Crystal record: Cs4TeSSe4 (Cm)

This crystal was built from Rb2TeSe2 (Cmc21) by replacing 50% of the Te by S in an ordered pattern, then replacing Rb by Cs.

How was it computed?
We optimised the atoms and lattice with plane-wave HSE06 in VASP, keeping the symmetry. For comparison we relaxed it with r2SCAN (VASP) and the machine-learned potential MACE-MPA-0.

Computing times, on virtual CPUs of a shared AMD EPYC server
Method | k-points | One run
HSE06 (VASP) | 3×3×2 | 6.9 min on 8 CPUs
r2SCAN (VASP) | 4×4×3 | 5.5 min on 1 CPU
MS0 (VASP) | 4×4×3 | 6.2 min on 1 CPU
PBE0 (VASP) | 2×2×2 | 98 s on 6 CPUs
MACE-MPA-0 | n/a | under 1 s on 1 CPU
One run is the wall time to compute the 10-atom cell from scratch, at fixed geometry with those k-points, plus any analysis of its bands, orbitals and charges, which differs between methods. Semilocal runs correct the energies, forces and stresses of HSE06 (VASP) for a coarse k-mesh, and a single run's time leaves them out.

Spin-orbit coupling is left out of the properties listed below, though the crystal holds Te. The formation energy's elemental references include the S8 molecule. The HSE06 k-mesh is coarse, which can put its gap about 0.05 eV off.

Where are the atoms?
The crystal is monoclinic (Cm). Its primitive cell in POSCAR format:
Cs4TeSSe4
1.0
-4.071 0.182 5.8567
-4.071 -0.182 -5.8567
0 -8.5134 -0.0491
Se Cs S Te
4 4 1 1
Direct
0.1034 0.4207 0.8239
0.8846 0.5624 0.3314
0.5793 0.8966 0.8239
0.4376 0.1154 0.3314
0.9172 0.0828 0.4822
0.0845 0.9155 0.9826
0.604 0.396 0.7162
0.4021 0.5979 0.1968
0.6989 0.3011 0.1908
0.2883 0.7117 0.6437

What does the calculation predict?
Band gap (eV): HSE06 gives 1.89, r2SCAN gives 1.19
Formation energy (eV/atom): HSE06 gives −0.919, r2SCAN gives −0.996, MACE-MPA-0 gives −0.840
Volume per atom (Å³): HSE06 gives 40.59, r2SCAN gives 39.74, MACE-MPA-0 gives 41.93
Bulk modulus (GPa): MACE-MPA-0 gives 12

In HSE06 the valence edge is mainly Se p and Te p. PBE0 typically makes a semiconductor's gap 0.5 eV too wide. The hybrid PBE0 in the program VASP disagrees on the band gap, giving 2.57 eV.

What is known of its stability?
At 0 K, MACE-MPA-0 finds no imaginary vibration in a supercell of 80 atoms.